Relaxed structures: Nb2As3P

Films of Nb2As3P with (100) faces were cut to different thicknesses. Each has the bulk's composition, and bare surfaces. Indices refer to the conventional cell of the ordered crystal (C2/m). The in-plane lattice was held at the bulk's, and all atoms relaxed.

The (100) surface of Nb2As3P (C2/m), 4.6 Å film, relaxed in PBE (GPAW):
12
Lattice="3.3709 0 0 0 13.781 0 0 0 15.753" pbc="T T F"
As 0 12.591 6.441
As 0 2.71 6.703
P 1.685 5.966 6.707
As 1.685 9.741 6.916
Nb 1.685 0.712 7.285
Nb 0 7.726 7.451
Nb 0 4.867 8.302
Nb 1.685 11.88 8.468
As 1.685 2.852 8.837
P 1.685 6.626 9.046
As 0 9.882 9.05
As 0 0.001 9.312

The (100) surface of Nb2As3P (C2/m), 9.2 Å film, relaxed in PBE (GPAW):
24
Lattice="3.3709 0 0 0 13.781 0 0 0 20.359" pbc="T T F"
As 0 12.711 6.419
As 0 2.801 6.736
P 1.685 5.797 6.697
As 1.685 9.591 6.734
Nb 1.685 0.796 7.349
Nb 0 7.58 7.415
Nb 1.685 11.809 8.362
Nb 0 4.93 8.502
As 1.685 2.9 8.905
As 0 9.799 8.858
P 1.685 6.816 9.248
As 0 13.763 9.267
P 0 5.183 11.111
As 1.685 12.016 11.092
As 1.685 2.2 11.501
As 0 9.099 11.454
Nb 1.685 7.068 11.857
Nb 0 0.189 11.997
Nb 1.685 4.418 12.944
Nb 0 11.203 13.01
As 0 2.408 13.625
As 1.685 9.198 13.623
P 0 6.202 13.662
As 1.685 13.068 13.94

The (100) surface of Nb2As3P (C2/m), 13.8 Å film, relaxed in PBE (GPAW):
36
Lattice="3.3709 0 0 0 13.781 0 0 0 24.9649" pbc="T T F"
As 0 12.745 6.386
As 0 2.844 6.7
As 1.685 9.571 6.738
P 1.685 5.78 6.757
Nb 1.685 0.855 7.332
Nb 0 7.585 7.446
Nb 1.685 11.825 8.329
Nb 0 4.926 8.558
As 0 9.815 8.882
As 1.685 2.905 8.963
As 0 13.778 9.226
P 1.685 6.804 9.286
As 1.685 12.042 11.065
P 0 5.17 11.186
As 1.685 2.203 11.386
As 0 9.067 11.35
Nb 1.685 7.063 11.932
Nb 0 0.221 11.967
Nb 1.685 4.341 13.033
Nb 0 11.184 12.998
As 0 2.337 13.615
As 1.685 9.201 13.579
P 0 6.235 13.779
As 1.685 13.143 13.9
P 1.685 4.601 15.679
As 0 11.407 15.739
As 1.685 8.5 16.002
As 0 1.589 16.083
Nb 0 6.478 16.407
Nb 1.685 13.36 16.636
Nb 0 3.82 17.519
Nb 1.685 10.549 17.633
As 1.685 1.833 18.226
P 1.685 5.625 18.208
As 0 8.56 18.265
As 0 12.441 18.579
